Relaxed structures: MoC

In MoC, every C atom was replaced by B, P or Ge. Each began in the structure of MoC, and the atoms and the lattice relaxed within its symmetry.

MoC (P-6m2), relaxed in revPBE (SIESTA):
{"group": "P-6m2", "cell": {"a": 2.926, "c": 2.833}, "sites": [["C", "1b", 0, 0, 0.5], ["Mo", "1e", "2/3", "1/3", 0]]}

MoB (P-6m2), relaxed in PBE (GPAW):
{"group": "P-6m2", "cell": {"a": 2.969, "c": 2.99}, "sites": [["B", "1b", 0, 0, 0.5], ["Mo", "1e", "2/3", "1/3", 0]]}

MoGe (P-6m2), relaxed in PBE (GPAW):
{"group": "P-6m2", "cell": {"a": 3.203, "c": 3.607}, "sites": [["Ge", "1b", 0, 0, 0.5], ["Mo", "1e", "2/3", "1/3", 0]]}

MoGe (P-6m2), relaxed in revPBE (SIESTA):
{"group": "P-6m2", "cell": {"a": 3.216, "c": 3.669}, "sites": [["Ge", "1b", 0, 0, 0.5], ["Mo", "1e", "2/3", "1/3", 0]]}

MoB (P-6m2), held on the lattice of MoC, relaxed in PBE (GPAW):
{"group": "P-6m2", "cell": {"a": 2.913, "c": 2.823}, "sites": [["B", "1b", 0, 0, 0.5], ["Mo", "1e", "2/3", "1/3", 0]]}
